Relaxed structures: Ru3RhCo3

In Ru3RhCo3, every Rh atom was replaced by Cu or Ir. Each began in the structure of Ru3RhCo3, and the atoms and the lattice relaxed within its symmetry.

Ru3RhCo3 (R3m), spin-polarized, relaxed in r2SCAN (doubtful):
{"group": "R3m", "cell": {"a": 2.63, "c": 44.536}, "sites": [["Co", "3a", 0, 0, 0.2867], ["Co", "3a", 0, 0, 0.4266], ["Co", "3a", 0, 0, 0.7154], ["Rh", "3a", 0, 0, 0.8567], ["Ru", "3a", 0, 0, 0.0012], ["Ru", "3a", 0, 0, 0.1401], ["Ru", "3a", 0, 0, 0.5732]]}

Ru3CuCo3 (R3m), spin-polarized, relaxed in r2SCAN (doubtful):
{"group": "R3m", "cell": {"a": 2.611, "c": 44.336}, "sites": [["Co", "3a", 0, 0, 0.286], ["Co", "3a", 0, 0, 0.4272], ["Co", "3a", 0, 0, 0.7156], ["Cu", "3a", 0, 0, 0.8567], ["Ru", "3a", 0, 0, 0.0011], ["Ru", "3a", 0, 0, 0.1408], ["Ru", "3a", 0, 0, 0.5725]]}

Ru3IrCo3 (R3m), spin-polarized, relaxed in r2SCAN (doubtful):
{"group": "R3m", "cell": {"a": 2.643, "c": 44.51}, "sites": [["Co", "3a", 0, 0, 0.287], ["Co", "3a", 0, 0, 0.4263], ["Co", "3a", 0, 0, 0.7154], ["Ir", "3a", 0, 0, 0.8567], ["Ru", "3a", 0, 0, 0.0012], ["Ru", "3a", 0, 0, 0.14], ["Ru", "3a", 0, 0, 0.5733]]}
